Relaxed structures: MoRuN2

Films of MoRuN2 with (100) faces were cut to different thicknesses. Each has the bulk's composition, and bare surfaces. Indices refer to the conventional cell of the ordered crystal (Pnnm). On the hexagonal axes of the simpler crystal in which Mo and Ru aren't told apart, (100) is of the type {10-10}. The in-plane lattice was held at the bulk's, and all atoms relaxed.

The (100) surface of MoRuN2 (Pnnm), 4.9 Å film, relaxed in PBE (Quantum ESPRESSO):
8
Lattice="5.6261 0 0 0 2.8651 0 0 0 17.1265" pbc="T T F"
N 1.227 0.012 6.721
Ru 2.682 1.445 7.038
N 4.18 0.012 7.608
Mo 0.168 1.445 7.826
Mo 2.981 0.012 9.3
N 1.367 1.445 9.519
Ru 5.495 0.012 10.088
N 4.04 1.445 10.405

The (100) surface of MoRuN2 (Pnnm), 7.4 Å film, relaxed in PBE (Quantum ESPRESSO):
12
Lattice="5.6261 0 0 0 2.8651 0 0 0 19.592" pbc="T T F"
N 1.633 0.012 6.601
Ru 3.172 1.445 7.347
Mo 0.483 1.445 7.38
N 4.506 0.012 7.77
N 1.358 1.445 9.131
Mo 2.767 0.012 9.796
Ru 5.58 0.012 9.796
N 4.177 1.445 10.461
N 1.029 0.012 11.822
Ru 2.363 1.445 12.245
Mo 5.052 1.445 12.212
N 3.902 0.012 12.991

The (100) surface of MoRuN2 (Pnnm), 9.9 Å film, relaxed in PBE (Quantum ESPRESSO):
16
Lattice="5.6261 0 0 0 2.8651 0 0 0 22.0574" pbc="T T F"
N 1.369 0.012 6.579
Ru 2.949 1.445 7.302
Mo 0.221 1.445 7.354
N 4.176 0.012 8.008
N 1.147 1.445 9.101
Mo 2.774 0.012 9.616
Ru 5.547 0.012 9.857
N 3.956 1.445 10.543
N 1.142 0.012 11.515
Ru 2.734 1.445 12.201
Mo 5.587 1.445 12.441
N 3.96 0.012 12.957
N 1.362 1.445 14.05
Mo 3.034 0.012 14.704
Ru 0.136 0.012 14.756
N 4.182 1.445 15.479
